Relaxed structures from a DFT study of interstitial N in SnO2 (P42/mnm)

They can include metastable forms and reference structures, such as a clean host or a free molecule. Learned potentials proposed many of the starting structures, and made any amorphous part.

A periodic cell (NO96Sn48, charge -1), relaxed in r2SCAN:
145
Lattice="-9.5187 -9.5187 0 9.5187 -9.5187 0 0 -9.5187 9.6027" pbc="T T T"
O -1.454 -15.698 0
Sn -4.757 -14.274 0
Sn 0.152 -14.31 0
Sn 4.774 -14.23 0
O -3.305 -12.818 0
O 1.142 -12.413 0
O -6.219 -10.977 0
O 3.326 -10.959 0
O 8.06 -10.973 0
O -1.478 -10.939 0
Sn -4.746 -9.541 0
Sn 0.021 -9.537 0
Sn 4.775 -9.506 0
Sn 9.506 -9.528 0
O -8.065 -8.129 0
O -3.318 -8.055 0
O 1.452 -8.051 0
O 6.227 -8.054 0
O -1.468 -6.196 0
O 3.3 -6.204 0
Sn -0.006 -4.753 0
O -3.264 -3.307 0
O 1.451 -3.305 0
O -0.928 -18.118 1.613
Sn 2.344 -16.682 1.621
Sn -2.356 -16.632 1.597
O -3.843 -15.2 1.6
O -0.903 -13.368 1.589
O -5.684 -13.346 1.599
O 3.951 -13.219 1.635
Sn -7.144 -11.901 1.603
Sn -2.352 -11.916 1.594
Sn 2.367 -11.889 1.583
Sn 7.137 -11.894 1.61
O -8.608 -10.463 1.604
O -3.831 -10.461 1.605
O 0.961 -10.361 1.641
O 5.693 -10.434 1.604
O -5.671 -8.59 1.589
O -0.93 -8.578 1.59
O 3.837 -8.585 1.598
Sn -2.386 -7.133 1.6
Sn 2.378 -7.135 1.599
O -3.835 -5.678 1.608
O 0.921 -5.68 1.596
O -0.921 -3.826 1.603
O 0.73 -15.403 1.71
O -1.456 -20.487 3.205
Sn 0.002 -19.046 3.205
O -3.31 -17.584 3.189
O 1.496 -17.642 3.232
O -6.215 -15.719 3.192
O -1.523 -15.7 3.236
O 3.279 -15.701 3.211
Sn -4.756 -14.271 3.199
Sn -0.028 -14.283 3.211
Sn 4.753 -14.26 3.202
O 1.472 -12.854 3.182
O -8.064 -12.828 3.206
O -3.293 -12.826 3.198
O 6.24 -12.827 3.22
O -6.225 -10.969 3.203
O -1.451 -10.964 3.194
O 3.284 -10.951 3.205
Sn -4.765 -9.523 3.196
Sn -0.01 -9.486 3.203
Sn 4.755 -9.515 3.201
O -3.309 -8.072 3.195
O 1.453 -8.038 3.207
O -1.465 -6.212 3.202
Sn -0.006 -4.762 3.199
O -0.916 -22.854 4.794
Sn -2.374 -21.405 4.81
Sn 2.369 -21.416 4.812
O 0.906 -19.974 4.813
O -5.67 -18.096 4.803
O -0.932 -18.103 4.793
O 3.848 -18.096 4.8
Sn -2.408 -16.663 4.804
Sn 7.11 -16.663 4.798
Sn -7.131 -16.641 4.796
Sn 2.387 -16.641 4.806
O -3.86 -15.206 4.808
O 0.908 -15.209 4.813
O 5.659 -15.206 4.794
O -5.68 -13.334 4.79
O -0.916 -13.335 4.809
O 3.838 -13.334 4.812
Sn -2.374 -11.886 4.793
Sn 2.369 -11.897 4.79
O 0.906 -10.455 4.79
O -3.837 -10.442 4.798
O 5.682 -10.442 4.804
O -0.933 -8.585 4.81
O 0.908 -5.691 4.789
Sn -0.028 -23.802 6.391
O 1.473 -22.374 6.422
O -1.451 -20.483 6.408
O 3.284 -20.47 6.397
Sn -4.765 -19.042 6.406
Sn -0.009 -19.005 6.399
Sn 4.755 -19.034 6.402
O -3.308 -17.59 6.407
O 1.453 -17.557 6.396
O 6.209 -17.584 6.413
O -6.24 -15.701 6.391
O -1.465 -15.731 6.4
O 3.303 -15.719 6.41
O 7.995 -15.699 6.366
Sn -4.766 -14.261 6.401
Sn -0.006 -14.28 6.404
Sn 4.763 -14.271 6.403
O -3.278 -12.827 6.382
O 1.454 -12.828 6.396
O 6.226 -12.826 6.405
O -1.456 -10.968 6.398
O 3.294 -10.969 6.399
Sn 0.002 -9.528 6.397
O 1.496 -8.124 6.37
O 0.727 -24.926 7.891
O -0.902 -22.886 8.013
O 3.954 -22.735 7.968
Sn -2.352 -21.434 8.008
Sn 2.367 -21.408 8.02
O -3.831 -19.98 7.997
O 5.692 -19.954 7.999
O 0.961 -19.88 7.961
O -5.671 -18.11 8.013
O -0.929 -18.096 8.012
O 3.836 -18.104 8.005
O 8.591 -18.118 7.989
Sn -7.176 -16.683 7.98
Sn -2.386 -16.651 8.003
Sn 2.378 -16.654 8.004
Sn 7.163 -16.632 8.006
O -3.835 -15.196 7.994
O 0.921 -15.199 8.006
O 5.676 -15.199 8.002
O -0.922 -13.345 8
O 3.834 -13.346 8.003
Sn -2.382 -11.894 7.992
Sn 2.375 -11.9 7.999
O 0.911 -10.463 7.998
N 3.116 -25.062 9.601
O 2.292 -23.873 9.6

A periodic cell (NO96Sn48, charge +1), relaxed in r2SCAN:
145
Lattice="-9.5187 -9.5187 0 9.5187 -9.5187 0 0 -9.5187 9.6027" pbc="T T T"
O -6.199 -10.966 0.006
O 3.298 -10.975 0.008
Sn 4.77 -9.531 0.034
O -3.309 -8.09 0.007
O 1.451 -8.065 -0.001
O 6.217 -8.063 0.009
O -1.464 -6.221 0.007
O 3.303 -6.211 0
Sn 0.001 -4.764 0.009
O -3.287 -3.322 0.014
O 1.462 -3.303 0.005
O -1.441 -1.469 0.013
N -5.852 -8.384 1.174
O -0.922 -18.102 1.595
Sn -2.385 -16.645 1.602
Sn 2.168 -16.435 1.552
O -3.827 -15.18 1.605
O 0.779 -15.096 1.577
O -5.672 -13.345 1.598
O -0.954 -13.319 1.616
O 3.834 -13.344 1.596
Sn -7.131 -11.913 1.608
Sn -2.377 -11.902 1.593
Sn 2.366 -11.893 1.601
Sn 7.148 -11.905 1.608
O 0.898 -10.456 1.605
O 5.694 -10.457 1.612
O -8.548 -10.415 1.6
O -3.847 -10.442 1.578
O -0.931 -8.605 1.598
O 3.835 -8.596 1.607
Sn -2.369 -7.151 1.608
Sn 2.381 -7.141 1.595
O -3.883 -5.747 1.6
O 0.924 -5.687 1.603
O -0.921 -3.839 1.603
O -5.697 -8.532 2.386
O -1.443 -20.495 3.196
Sn 0 -19.028 3.195
O -3.301 -17.582 3.198
O 1.416 -17.524 3.153
O -6.218 -15.725 3.193
O -1.465 -15.716 3.204
O 3.225 -15.665 3.158
Sn -4.763 -14.273 3.206
Sn -0.027 -14.255 3.235
Sn 4.75 -14.274 3.195
O -8.058 -12.816 3.205
O -3.336 -12.765 3.224
O 1.442 -12.824 3.201
O 6.221 -12.838 3.196
O -6.146 -11.004 3.215
O 3.3 -10.977 3.199
O -1.523 -10.936 3.226
Sn -0.007 -9.515 3.206
Sn 4.762 -9.524 3.19
O -3.265 -8.147 3.218
O 1.448 -8.063 3.193
O -1.47 -6.219 3.204
Sn -0.002 -4.76 3.195
Sn -4.479 -9.808 3.4
Sn 2.381 -21.416 4.814
O 0.95 -19.94 4.783
O 3.906 -18.181 4.838
O -0.92 -18.112 4.797
Sn -2.376 -16.659 4.8
Sn 2.425 -16.704 4.772
Sn 7.134 -16.664 4.813
O -3.827 -15.196 4.799
O 0.938 -15.228 4.795
O 5.656 -15.235 4.781
O -0.897 -13.379 4.836
O 3.837 -13.353 4.799
O 8.597 -13.357 4.791
O -5.676 -13.346 4.813
Sn 2.378 -11.905 4.8
Sn 7.142 -11.901 4.792
O 0.914 -10.457 4.797
O 5.683 -10.445 4.785
O -0.926 -8.597 4.814
O 3.825 -8.585 4.766
Sn 2.374 -7.135 4.785
O 0.923 -5.688 4.783
Sn -2.311 -11.969 4.854
O -3.744 -10.55 5.037
Sn -4.783 -19.016 6.347
Sn 0.009 -23.811 6.379
O 1.452 -22.345 6.399
O -1.44 -20.498 6.381
O 3.296 -20.488 6.421
Sn 0.009 -19.037 6.395
O -3.309 -17.58 6.396
O 1.479 -17.598 6.389
O 6.215 -17.587 6.421
O 3.315 -15.756 6.388
O -6.22 -15.729 6.387
O -1.448 -15.741 6.405
O 8.058 -15.73 6.398
Sn -4.756 -14.286 6.406
Sn 0.04 -14.322 6.42
Sn 4.757 -14.287 6.394
O -3.257 -12.884 6.437
O 1.462 -12.837 6.403
O 6.221 -12.841 6.38
O -1.4 -11.017 6.435
O 3.297 -10.969 6.396
Sn 0.007 -9.523 6.407
O 1.456 -8.063 6.388
Sn 4.736 -19.018 6.494
O -3.808 -19.994 7.895
O 0.897 -24.713 8
O -0.936 -22.859 7.954
O 3.852 -22.853 7.995
Sn -2.366 -21.432 7.969
Sn 2.376 -21.423 8.006
O 0.919 -19.966 8.001
O 5.692 -19.975 8.044
O -5.673 -18.115 7.965
O -0.929 -18.114 7.997
O 8.586 -18.123 8
Sn -7.145 -16.652 7.977
Sn -2.38 -16.657 8
Sn 2.384 -16.663 8.001
Sn 7.142 -16.657 8.006
O -3.855 -15.229 8.016
O 0.938 -15.22 8.024
O 5.683 -15.202 7.999
O -0.903 -13.375 8.007
O 3.836 -13.349 7.997
Sn -2.363 -11.915 8.019
Sn 2.375 -11.903 7.998
O 0.946 -10.431 8.013
O 3.831 -18.108 8.064
Sn -4.663 -19.141 9.469
O 1.384 -27.044 9.575
O -1.478 -25.223 9.598
O 3.217 -25.141 9.565
Sn 4.761 -23.783 9.599
Sn -0.072 -23.729 9.559
O -3.315 -22.321 9.586
O 1.433 -22.334 9.601
O -1.48 -20.481 9.586
Sn 0 -19.037 9.598
Sn 4.759 -14.28 9.598
Sn -0.009 -9.523 9.6

A periodic cell (NO96Sn48, charge +3), relaxed in r2SCAN:
145
Lattice="-9.5187 -9.5187 0 9.5187 -9.5187 0 0 -9.5187 9.6027" pbc="T T T"
O 3.217 -15.821 0.007
O -1.476 -15.691 0.003
Sn -4.71 -14.314 0.014
Sn 4.69 -14.325 -0.001
O 6.148 -12.885 0.003
O 1.318 -3.099 0.006
Sn 0.219 -1.333 0.047
O -0.894 -18.094 1.55
Sn -2.364 -16.673 1.608
O -3.818 -15.224 1.613
O 0.905 -15.213 1.592
O -5.643 -13.397 1.591
O 3.804 -13.394 1.603
O -0.933 -13.336 1.6
Sn -2.396 -11.881 1.595
Sn 2.375 -11.893 1.58
Sn 6.982 -11.948 1.633
O -3.884 -10.431 1.599
O 0.917 -10.437 1.568
O 5.632 -10.438 1.597
O -5.774 -8.607 1.595
O -0.944 -8.576 1.574
O 3.834 -8.56 1.591
Sn -2.4 -7.142 1.605
Sn 2.373 -7.116 1.585
O -3.883 -5.717 1.597
O 0.924 -5.625 1.579
O -0.901 -3.719 1.558
Sn 2.385 -16.604 1.698
Sn -6.951 -11.922 1.703
O -8.445 -10.48 1.754
O -1.488 -20.481 3.148
Sn -0.007 -9.513 3.143
Sn -0.047 -18.997 3.2
O -3.294 -17.587 3.204
O 1.435 -17.567 3.22
O -6.229 -15.714 3.183
O -1.456 -15.722 3.208
Sn -4.734 -14.299 3.222
Sn -0.022 -14.261 3.203
Sn 4.758 -14.303 3.208
O 6.193 -12.851 3.246
O -8.012 -12.839 3.205
O -3.311 -12.808 3.198
O 1.453 -12.838 3.168
O 3.309 -10.977 3.173
O -1.473 -10.943 3.186
Sn -4.751 -9.482 3.22
Sn 4.735 -9.49 3.197
O -3.296 -8.053 3.215
O 1.426 -8.047 3.165
O -1.462 -6.185 3.186
Sn -0.006 -4.719 3.191
O 3.305 -15.731 3.26
O -6.144 -10.971 3.279
Sn 2.394 -11.929 4.744
O 0.939 -10.474 4.726
Sn 2.337 -7.13 4.748
O -0.933 -22.842 4.788
Sn -2.382 -21.377 4.808
Sn 2.364 -21.403 4.832
O -3.84 -19.932 4.786
O 0.901 -19.946 4.784
O -0.94 -18.095 4.814
O 3.846 -18.075 4.819
Sn -2.378 -16.639 4.807
Sn 2.352 -16.649 4.846
O -3.836 -15.207 4.813
O 0.903 -15.187 4.805
O 5.698 -15.23 4.814
O 3.841 -13.368 4.789
O -5.692 -13.349 4.793
O -0.917 -13.299 4.814
Sn -2.38 -11.861 4.784
O -3.811 -10.401 4.82
O -0.898 -8.604 4.796
O 3.792 -8.581 4.795
Sn -2.347 -7.138 4.812
O 0.889 -5.678 4.794
O -6.232 -15.727 6.327
O 3.342 -10.973 6.323
Sn 0.062 -9.602 6.303
Sn -0.016 -23.761 6.393
O 1.441 -22.324 6.409
O -1.475 -20.467 6.407
O 3.303 -20.476 6.41
Sn -4.769 -19.006 6.383
Sn -0.006 -19.031 6.403
Sn 4.756 -19.013 6.409
O -3.333 -17.559 6.399
O 1.434 -17.563 6.426
O 8.102 -15.764 6.434
O -1.477 -15.689 6.424
O 3.294 -15.707 6.415
Sn -4.785 -14.273 6.383
Sn 4.765 -14.276 6.374
Sn -0.005 -14.247 6.402
O -3.32 -12.833 6.352
O 1.502 -12.837 6.38
O 6.2 -12.806 6.396
O 1.4 -8.067 6.406
O 6.328 -17.636 6.459
O -1.48 -10.917 6.467
Sn -7.125 -16.572 7.906
Sn 2.548 -11.934 7.906
O 1.011 -10.534 7.86
O 0.932 -24.681 7.986
O -0.951 -22.863 7.996
O 3.794 -22.905 7.995
Sn -2.4 -21.394 7.998
Sn 2.37 -21.399 8.002
O -3.895 -19.951 7.998
O 5.628 -19.981 8.005
O 0.913 -19.95 7.998
O -5.795 -18.126 8.008
O -0.946 -18.095 7.996
O 3.849 -18.07 7.999
Sn -2.409 -16.658 7.995
Sn 2.374 -16.635 8.007
Sn 7.087 -16.562 8.026
O -3.899 -15.223 7.994
O 5.663 -15.177 7.982
O 0.932 -15.137 8.018
O 3.864 -13.395 8.024
O -0.903 -13.25 8.031
Sn -2.528 -11.964 7.976
O 8.883 -17.935 8.33
N 0.097 -27.73 9.362
O 1.104 -26.932 9.543
Sn -0.014 -23.761 9.598
O -3.321 -22.328 9.599
O 1.453 -22.34 9.593
O -6.26 -20.487 9.598
O -1.488 -20.469 9.596
O 3.301 -20.486 9.594
O 7.83 -20.48 9.589
Sn -4.784 -19.012 9.601
Sn -0.013 -19.025 9.583
Sn 4.736 -19.013 9.599
O -3.348 -17.562 9.601
O 6.242 -17.587 9.578
O 1.433 -17.545 9.595
O -1.516 -15.715 9.599
O 3.299 -15.702 9.599
Sn -0.059 -14.324 9.599

A periodic cell (NO96Sn48, atomic moments summing to 0.7 μB), relaxed in r2SCAN:
145
Lattice="-9.5187 -9.5187 0 9.5187 -9.5187 0 0 -9.5187 9.6027" pbc="T T T"
O -1.459 -15.704 0.012
O 1.471 -12.815 0.015
O -6.232 -10.979 0.016
O 3.306 -10.935 0.025
Sn -4.759 -9.549 0.016
Sn 9.511 -9.514 0.004
O -8.043 -8.097 0.026
O -6.19 -6.235 0.018
Sn -4.737 -4.77 0.013
O -3.297 -3.298 0
O 1.442 -3.307 0.001
Sn -0.006 -14.245 0.057
O 0.921 -5.701 1.537
O -0.92 -18.09 1.597
Sn 2.381 -16.661 1.613
Sn -2.383 -16.648 1.599
O -3.842 -15.197 1.598
O 0.923 -15.202 1.627
O 3.798 -13.377 1.588
O -5.687 -13.348 1.598
O -0.926 -13.336 1.637
Sn -7.157 -11.907 1.617
Sn -2.386 -11.894 1.599
Sn 2.379 -11.896 1.612
Sn 7.125 -11.878 1.592
O -8.623 -10.462 1.613
O -3.843 -10.454 1.617
O 0.92 -10.444 1.603
O 5.672 -10.396 1.59
O -5.686 -8.605 1.608
O -0.934 -8.611 1.585
O 3.824 -8.56 1.574
Sn -2.402 -7.17 1.593
Sn 2.375 -7.134 1.585
O -3.832 -5.688 1.616
O -0.936 -3.827 1.555
O 6.052 -12.718 3.13
Sn 0.018 -4.83 3.114
O -1.538 -20.409 3.187
Sn -0.015 -19.036 3.204
O -3.327 -17.562 3.197
O 1.45 -17.591 3.207
O -6.239 -15.715 3.196
O -1.466 -15.722 3.205
O 3.294 -15.736 3.214
Sn -4.761 -14.274 3.201
Sn 0 -14.278 3.223
Sn 4.731 -14.27 3.194
O -8.059 -12.866 3.21
O -3.304 -12.821 3.199
O 1.452 -12.819 3.216
O -6.239 -10.982 3.223
O -1.462 -10.965 3.202
O 3.28 -10.947 3.202
Sn -4.779 -9.527 3.213
Sn -0.01 -9.511 3.198
Sn 4.706 -9.466 3.173
O -3.317 -8.075 3.21
O 1.443 -8.048 3.19
O -1.441 -6.274 3.167
N 8.329 -13.275 4.447
Sn 2.361 -21.451 4.835
O 0.911 -19.976 4.812
O -5.712 -18.079 4.811
O -0.925 -18.091 4.796
O 3.835 -18.097 4.804
Sn 2.365 -16.668 4.809
Sn -2.396 -16.65 4.802
O -3.854 -15.205 4.81
O 0.92 -15.206 4.811
O 5.697 -15.176 4.787
O -5.657 -13.337 4.793
O -0.931 -13.346 4.806
O 3.824 -13.34 4.809
Sn -2.386 -11.891 4.8
Sn 2.369 -11.883 4.81
Sn 6.938 -11.784 4.767
O -3.837 -10.435 4.808
O 0.919 -10.427 4.804
O 5.567 -10.372 4.788
O -0.922 -8.58 4.805
Sn -2.373 -7.125 4.795
Sn 2.368 -7.131 4.802
O 0.892 -5.697 4.794
O -0.335 -22.359 5.38
O 3.294 -20.451 6.403
O -1.626 -20.354 6.381
Sn -4.789 -19.012 6.426
Sn -0.033 -19.046 6.399
Sn 4.761 -19.014 6.398
O -3.323 -17.577 6.403
O 1.44 -17.592 6.406
O 6.227 -17.552 6.402
O -6.253 -15.707 6.423
O -1.463 -15.734 6.401
O 3.297 -15.733 6.399
O 8.097 -15.677 6.388
Sn -4.775 -14.263 6.413
Sn -0.01 -14.275 6.396
Sn 4.749 -14.279 6.399
O -3.304 -12.819 6.397
O 1.444 -12.817 6.405
O 6.19 -12.813 6.401
O -1.463 -10.961 6.401
O 3.285 -10.956 6.413
Sn -0.008 -9.509 6.406
O 1.445 -8.043 6.418
Sn 0.197 -23.912 6.542
O 1.739 -22.513 6.515
O -0.869 -22.876 8.025
O 3.917 -22.831 8.048
Sn -2.361 -21.424 7.981
Sn 2.437 -21.391 8.036
O -3.865 -19.981 8.009
O 0.89 -20.01 7.981
O 5.68 -19.947 7.993
O -5.683 -18.124 8.028
O -0.92 -18.105 8.01
O 3.837 -18.093 7.998
O 8.6 -18.085 8.004
Sn -7.107 -16.695 8.035
Sn -2.385 -16.665 8.002
Sn 2.367 -16.655 7.998
Sn 7.159 -16.619 7.995
O -3.841 -15.219 7.998
O 0.911 -15.2 7.994
O 5.687 -15.188 7.995
O 3.822 -13.353 8
O -0.94 -13.342 7.979
Sn -2.395 -11.888 7.997
Sn 2.369 -11.898 8.011
O 0.917 -10.436 8.005
O 0.949 -24.803 8.145
Sn -4.763 -23.787 9.599
O -3.292 -22.346 9.593
O -1.46 -20.498 9.597
O 8.049 -20.472 9.592
Sn 0.004 -19.053 9.595
Sn 4.774 -19.009 9.589
O -3.318 -17.6 9.598
O 1.456 -17.596 9.592
O 6.221 -17.555 9.587
O -1.474 -15.736 9.601
O 3.3 -15.726 9.592
Sn -0.033 -14.264 9.569

A periodic cell (NO96Sn48, charge +2, atomic moments summing to 0.8 μB), relaxed in r2SCAN:
145
Lattice="-9.5187 -9.5187 0 9.5187 -9.5187 0 0 -9.5187 9.6027" pbc="T T T"
O 3.219 -15.796 0.003
Sn 4.717 -14.306 0
Sn 0.016 -14.205 0.022
O -1.461 -10.955 -0.001
O 3.334 -10.979 0.005
Sn 0.007 -9.507 -0.001
Sn 4.772 -9.516 0.002
O 6.311 -8.101 0.036
O 1.463 -8.047 0.007
O 3.322 -6.193 0.01
N 0.601 -17.164 0.779
O -0.466 -17.891 1.249
Sn -2.421 -16.534 1.577
O -3.856 -15.16 1.605
O -5.683 -13.35 1.58
O 3.809 -13.39 1.617
O -0.967 -13.339 1.61
Sn 7.075 -11.96 1.615
Sn -7.12 -11.923 1.596
Sn -2.408 -11.862 1.592
Sn 2.393 -11.886 1.606
O -8.628 -10.487 1.576
O 5.689 -10.458 1.595
O -3.885 -10.414 1.598
O 0.94 -10.429 1.585
O -5.772 -8.552 1.595
O -0.936 -8.586 1.587
O 3.878 -8.559 1.596
Sn -2.392 -7.137 1.598
Sn 2.386 -7.124 1.594
O -3.884 -5.697 1.612
O 0.935 -5.653 1.591
O -0.937 -3.823 1.602
O 1.096 -14.922 1.672
Sn 2.466 -16.467 1.766
O -1.446 -20.417 3.139
O -3.177 -17.624 3.134
O 1.482 -17.558 3.25
O -1.371 -15.763 3.15
O -6.216 -15.72 3.19
Sn -4.777 -14.255 3.204
Sn 0.001 -14.191 3.227
Sn 4.791 -14.237 3.234
O -8.067 -12.81 3.202
O -3.328 -12.801 3.187
O 6.234 -12.802 3.241
O 1.442 -12.735 3.23
O -1.465 -10.961 3.185
O 3.343 -10.962 3.192
O -6.256 -10.947 3.197
Sn -4.798 -9.489 3.204
Sn 0.002 -9.521 3.168
Sn 4.787 -9.503 3.187
O 1.449 -8.058 3.172
O -3.336 -8.044 3.195
O -1.467 -6.199 3.19
Sn 0 -4.756 3.202
Sn 0.124 -19.098 3.253
O 3.361 -15.691 3.348
O -0.911 -22.84 4.798
Sn -2.342 -21.368 4.812
O -3.798 -19.926 4.789
O -5.659 -18.09 4.781
O -0.871 -18.114 4.77
O 3.815 -18.098 4.821
Sn -2.336 -16.655 4.779
O -8.598 -15.197 4.803
O -3.816 -15.219 4.763
O 0.913 -15.188 4.804
O 5.726 -15.18 4.811
O -5.684 -13.362 4.8
O -0.953 -13.342 4.817
O 3.871 -13.324 4.822
Sn -7.124 -11.919 4.815
Sn -2.399 -11.874 4.777
Sn 2.408 -11.867 4.8
O -3.859 -10.43 4.788
O 0.932 -10.418 4.779
O -0.94 -8.588 4.752
Sn 2.361 -7.151 4.76
Sn -2.379 -7.134 4.792
O 0.954 -19.979 4.855
Sn 2.368 -16.637 4.887
O -6.212 -15.728 6.339
Sn -0.041 -9.51 6.331
Sn -0.002 -23.789 6.408
O 1.469 -22.355 6.416
O -1.445 -20.456 6.411
O 3.321 -20.497 6.403
Sn -4.745 -19.019 6.391
Sn 0.006 -19.015 6.432
Sn 4.76 -19.024 6.402
O -3.287 -17.574 6.378
O 1.45 -17.565 6.45
O 6.234 -17.588 6.4
O 8.103 -15.765 6.407
O -1.449 -15.729 6.396
O 3.325 -15.712 6.441
Sn -4.755 -14.305 6.382
Sn 0.004 -14.262 6.408
Sn 4.808 -14.28 6.404
O 1.499 -12.853 6.375
O -3.343 -12.846 6.351
O 6.237 -12.797 6.402
O -1.493 -10.988 6.398
O 3.342 -10.967 6.392
O 1.437 -8.053 6.385
O 0.956 -10.557 7.823
Sn -7.114 -16.606 7.913
O 0.913 -24.746 8.041
O -0.914 -22.854 8.003
O 3.807 -22.916 7.994
Sn -2.379 -21.391 8.002
Sn 2.397 -21.398 8.001
O 5.671 -19.971 7.997
O -3.848 -19.931 8.007
O 0.939 -19.943 8.008
O 8.582 -18.237 8.002
O -5.736 -18.099 7.995
O -0.931 -18.098 8.014
O 3.864 -18.089 8.017
Sn -2.384 -16.654 7.997
Sn 7.185 -16.695 7.997
Sn 2.396 -16.637 8.031
O -3.877 -15.234 7.999
O 0.934 -15.177 8.014
O 5.723 -15.222 8.012
O 3.875 -13.367 7.999
O -0.949 -13.341 7.999
Sn -2.48 -11.971 7.955
Sn 2.445 -11.951 7.965
O -8.262 -17.85 9.423
Sn -0.021 -9.985 9.421
O -1.445 -25.201 9.597
Sn -4.736 -23.791 9.588
O -3.313 -22.316 9.595
O 1.454 -22.284 9.592
O 7.91 -20.571 9.594
O -6.259 -20.461 9.585
Sn -4.79 -19.009 9.601
O -3.34 -17.557 9.599
O -1.482 -15.715 9.601
Sn -0.015 -14.275 9.6
O -3.354 -12.869 9.598
O 1.388 -12.739 9.578

A periodic cell (NO48Sn24, charge +1), relaxed in r2SCAN:
73
Lattice="9.5187 0 0 0 9.5187 0 0 0 9.6027" pbc="T T T"
O 1.49 1.355 0.012
O 3.317 3.269 0
O 8.038 3.325 0.005
Sn 4.777 4.721 0.001
Sn 9.483 4.791 0.006
O 1.468 6.189 0.007
O 3.294 8.077 0.036
Sn 4.801 9.482 0.002
O 0.92 3.77 1.532
O 3.848 0.937 1.566
O 8.594 0.893 1.601
Sn 2.382 2.344 1.582
Sn 7.131 2.341 1.589
O 5.677 3.797 1.608
O 3.82 5.647 1.584
O 8.598 5.684 1.591
Sn 2.377 7.105 1.618
Sn 7.115 7.119 1.579
O 0.886 8.527 1.612
O 5.682 8.598 1.625
Sn 0.06 4.654 3.096
O 6.094 6.25 3.14
Sn 4.678 0.053 3.174
O 1.455 1.416 3.195
O 6.207 1.438 3.2
O 3.243 3.304 3.204
O 8.056 3.295 3.19
Sn 4.731 4.72 3.188
O 1.482 6.144 3.227
O 8.031 8.028 3.216
O 3.255 8.079 3.213
Sn 9.516 9.482 3.2
N 8.441 5.963 4.413
O 8.611 0.924 4.782
O 3.823 0.979 4.815
Sn 2.345 2.349 4.803
Sn 7.14 2.366 4.792
O 0.871 3.816 4.787
O 5.673 3.812 4.797
O 3.895 5.703 4.797
Sn 2.404 7.102 4.835
Sn 6.826 7.255 4.777
O 0.87 8.494 4.825
O 5.523 8.678 4.785
O 9.192 6.272 5.354
Sn 4.731 0.047 6.429
O 1.424 1.44 6.411
O 6.24 1.454 6.402
O 3.216 3.322 6.415
O 8.101 3.357 6.369
Sn 4.729 4.725 6.412
O 6.228 6.152 6.382
O 3.274 8.108 6.412
O 7.856 8.19 6.362
Sn 9.468 9.485 6.399
Sn 0.245 4.576 6.544
O 1.727 6.012 6.497
O 8.676 5.673 7.937
O 3.863 0.918 8.03
O 8.619 0.937 8.008
Sn 2.405 2.299 8.033
Sn 7.167 2.387 7.997
O 5.672 3.785 7.984
O 3.917 5.707 8.036
Sn 2.432 7.14 8.037
Sn 7.148 7.11 7.966
O 0.872 8.512 7.973
O 5.641 8.54 7.987
O 0.934 3.699 8.157
O 6.24 1.423 9.582
O 6.26 6.161 9.577
O 8.041 8.042 9.58
Sn 9.515 9.473 9.598
